Relaxed structures: Fe3Sn

The amount of Pb in Fe3Sn was varied, by putting it in place of one Sn atom in cells of 24 and 16 atoms. In each cell the atoms and the lattice relaxed.

Pb substituting for Sn in Fe3Sn (P63/mmc), 16.7% Pb, spin-polarized, relaxed in PBEsol (VASP):
{"group": "R32", "cell": {"a": 9.33, "c": 12.761}, "sites": [["Fe", "9d", 0, 0.4868, 0], ["Fe", "9e", 0, 0.1794, 0.5], ["Fe", "18f", 0.0012, 0.1858, 0.168], ["Fe", "18f", 0.0029, 0.4848, 0.3329], ["Pb", "3a", 0, 0, 0], ["Sn", "6c", 0, 0, 0.3325], ["Sn", "9e", 0, 0.6658, 0.5]]}

Pb substituting for Sn in Fe3Sn (P63/mmc), 25% Pb, spin-polarized, relaxed in PBEsol (VASP):
{"group": "P-6m2", "cell": {"a": 5.4, "c": 8.511}, "sites": [["Fe", "3j", 0.1502, 0.3004, 0], ["Fe", "3k", 0.1516, 0.3032, 0.5], ["Fe", "6n", 0.2986, 0.1493, 0.2525], ["Pb", "1e", "2/3", "1/3", 0], ["Sn", "1f", "2/3", "1/3", 0.5], ["Sn", "2h", "1/3", "2/3", 0.2495]]}
